Relaxed structures: NbAl3

In NbAl3, every Al atom was replaced by Ga or Pd. Each began in the structure of NbAl3, and the atoms and the lattice relaxed within its symmetry.

NbGa3 (I4/mmm), relaxed in PBE+rVV10L (VASP):
{"group": "I4/mmm", "cell": {"a": 3.811, "c": 8.758}, "sites": [["Ga", "2b", 0, 0, 0.5], ["Ga", "4d", 0, 0.5, 0.25], ["Nb", "2a", 0, 0, 0]]}

NbPd3 (I4/mmm), relaxed in PBE+rVV10L (VASP):
{"group": "I4/mmm", "cell": {"a": 3.915, "c": 8.034}, "sites": [["Nb", "2a", 0, 0, 0], ["Pd", "2b", 0, 0, 0.5], ["Pd", "4d", 0, 0.5, 0.25]]}

NbGa3 (I4/mmm), held on the lattice of NbAl3, relaxed in PBE+rVV10L (VASP):
{"group": "I4/mmm", "cell": {"a": 3.844, "c": 8.616}, "sites": [["Ga", "2b", 0, 0, 0.5], ["Ga", "4d", 0, 0.5, 0.25], ["Nb", "2a", 0, 0, 0]]}

NbGa3 (I4/mmm), held on the lattice of NbAl3, relaxed in r2SCAN (our DFT code):
{"group": "I4/mmm", "cell": {"a": 3.834, "c": 8.578}, "sites": [["Ga", "2b", 0, 0, 0.5], ["Ga", "4d", 0, 0.5, 0.25], ["Nb", "2a", 0, 0, 0]]}

NbGa3 (I4/mmm), held on the lattice of NbAl3, relaxed in LDA (SIESTA):
{"group": "I4/mmm", "cell": {"a": 3.791, "c": 8.498}, "sites": [["Ga", "2b", 0, 0, 0.5], ["Ga", "4d", 0, 0.5, 0.25], ["Nb", "2a", 0, 0, 0]]}
